Ti4PbSiN2 (P-6m2)

This crystal was built from Ti4SnSiN2 (P-6m2) by replacing Sn by Pb.

Method
Structure relaxed by r2SCAN in our DFT code. Relaxed separately: the hybrid HSE06 (our DFT code) and PBEsol (our DFT code).

Computing times, on virtual CPUs of a shared AMD EPYC server
Method | k-points | One run
r2SCAN (our DFT code) | 14×14×3 | 40 s on 1 CPU
PBEsol (our DFT code) | 14×14×3 | 21 s on 1 CPU
r2SCAN+SOC (our DFT code) | 14×14×3 | 91 s on 1 CPU
HSE06 (our DFT code) | 11×11×3 | 56 s on 4 CPUs
RPA@r2SCAN (VASP) | n/a | not given
PBEsol+DMFT (w2dynamics) | 16×16×4 | not given
One run is the wall time to compute the 8-atom cell from scratch, at fixed geometry with those k-points, plus any analysis of its bands, orbitals and charges, which differs between methods. The RPA's time for a cell covers about twenty starts of its program, on the primitive cell and several k-meshes, which count as one run. DMFT's k-points and times are for primitive cells, which can have fewer atoms, and one run covers its bands and all the iterations of its loop.

HSE06 tends to make a metal's bands too wide and its moments too large, so a GGA is often nearer to measurement. The density of states is a broadened average over interpolated bands, and can be 20% or more from the value at the Fermi level itself.

Structure
The crystal is hexagonal (P-6m2). Its primitive cell in JSON:
{"lattice_angstrom": [[3.1001, 0.0, 0.0], [-1.5501, 2.6848, 0.0], [0.0, 0.0, 13.1787]], "species": ["N", "N", "Si", "Ti", "Ti", "Ti", "Ti", "Pb"], "fractional": [[0.6667, 0.3333, 0.2642], [0.6667, 0.3333, 0.7358], [0.3333, 0.6667, 0.5], [0.0, 0.0, 0.3506], [0.0, 0.0, 0.6494], [0.3333, 0.6667, 0.1829], [0.3333, 0.6667, 0.8171], [0.0, 0.0, 0.0]]}

Stability
At 0 K, PBEsol finds no imaginary vibration at the zone centre. The RPA's numerical error is about 5 meV per atom in a crystal with a clear gap and 15 in one without, or at times three times that, so it doesn't resolve smaller differences. In RPA@r2SCAN (VASP), at the r2SCAN geometry, this crystal's formation energy from the elements is −1.032 eV/atom.

Properties
Property | Method and value
Formation energy (eV/atom) | r2SCAN gives −1.142, HSE06 gives −1.089, PBEsol gives −1.184
Volume per atom (Å³) | r2SCAN gives 13.71, HSE06 gives 13.47, PBEsol gives 13.43
Bulk modulus (GPa) | r2SCAN gives 158, HSE06 gives 171, PBEsol gives 161
Density of states at E_F (states/eV per atom) | r2SCAN gives 0.65, HSE06 gives 0.51, PBEsol gives 0.66
Shear modulus (GPa) | r2SCAN gives 81, PBEsol gives 81

It has no band gap in r2SCAN, and the states at the Fermi level are mainly Ti d. It has none in HSE06 either. Dynamical mean-field theory (PBEsol+DMFT in w2dynamics; U = 4.6 eV and J = 0.57 eV on Ti d; a static U of 6 eV on N p) describes the paramagnet at 600 K. Such results depend on U and J, and some true Mott insulators stay metals. The paramagnet is a Fermi liquid. It has a mass enhancement of 1.2 and no large unscreened d moment.